Pd7Ag6 (R-3m)

The starting structure is a calculated one from the Alexandria database (agm003293437).

Method
r2SCAN: meta-GGA DFT (our DFT code), gave the structure
HSE06: hybrid DFT (our DFT code), at the r2SCAN geometry
PBEsol: plane-wave DFT (our DFT code), relaxed for itself

Computing times, on virtual CPUs of a shared AMD EPYC server
Method | k-points | One run
r2SCAN (our DFT code) | 6×6×6 | 84 s on 1 CPU
r2SCAN (VASP) | 6×6×6 | not given
PBEsol (our DFT code) | 6×6×6 | 58 s on 1 CPU
HSE06 (our DFT code) | 6×6×6 | 56 s on 12 CPUs
HSE12s (our DFT code) | 6×6×6 | 53 s on 12 CPUs
One run is the wall time to compute the 13-atom cell from scratch, at fixed geometry with those k-points, plus any analysis of its bands, orbitals and charges, which differs between methods.

HSE06 tends to make a metal's bands too wide and its moments too large, so a GGA is often nearer to measurement. The density of states is a broadened average over interpolated bands, and can be 20% or more from the value at the Fermi level itself.

Structure
The crystal is trigonal (R-3m). Its primitive cell in fractional coordinates:
a, b, c = 5.226, 5.226, 9.638 Å; α, β, γ = 105.73°, 105.73°, 60°
Pd 0 0 0
Pd 0.9108 0.4148 0.2364
Pd 0.0892 0.5851 0.7636
Pd 0.9108 0.9108 0.2364
Pd 0.0892 0.0892 0.7636
Pd 0.4148 0.9108 0.2364
Pd 0.5851 0.0892 0.7636
Ag 0.1662 0.1662 0.4986
Ag 0.8338 0.8338 0.5014
Ag 0.3472 0.3472 0.0416
Ag 0.6528 0.6528 0.9584
Ag 0.4507 0.4507 0.352
Ag 0.5493 0.5493 0.648

Properties
Formation energy (eV/atom): r2SCAN gives 0.008, PBEsol gives 0.051
Volume per atom (Å³): r2SCAN gives 16.65, PBEsol gives 16.16
Bulk modulus (GPa): PBEsol gives 147
Density of states within 0.4 eV of E_F (states/eV per atom): r2SCAN gives 0.49, HSE06 gives 0.37, PBEsol gives 0.52

It has no band gap in r2SCAN, and the states at the Fermi level are mainly Pd d. It has none in HSE06 or HSE12s either. With 9×9×9 k-points in place of 6×6×6, r2SCAN gives a density of states within 0.4 eV of E_F of 0.54 states/eV per atom.

Experiment
A sample of this composition has been made, with a cell that fits Fm-3m (Reiter et al., 2024).

Stability
At 0 K, PBEsol finds no imaginary vibration at the zone centre.